Relaxed structures: HfSi2O6

In HfSi2O6 at 4 GPa, every Hf atom was replaced by Ti or Sn. Each began in the structure of HfSi2O6, and the atoms and the lattice relaxed at 4 GPa within its symmetry.

HfSi2O6 (C222), at 4 GPa, relaxed in PBE (GPAW):
{"group": "C222", "cell": {"a": 5.177, "b": 9.757, "c": 5.994}, "sites": [["Hf", "2b", 0, 0.5, 0], ["O", "4h", 0, 0.2239, 0.5], ["O", "8l", 0.2164, 0.3855, 0.187], ["Si", "4k", 0.25, 0.25, 0.3427]]}

TiSi2O6 (C222), at 4 GPa, relaxed in PBE (GPAW):
{"group": "C222", "cell": {"a": 5.138, "b": 9.357, "c": 5.829}, "sites": [["O", "4h", 0, 0.2148, 0.5], ["O", "8l", 0.2039, 0.3901, 0.1787], ["Si", "4k", 0.25, 0.25, 0.3399], ["Ti", "2b", 0, 0.5, 0]]}
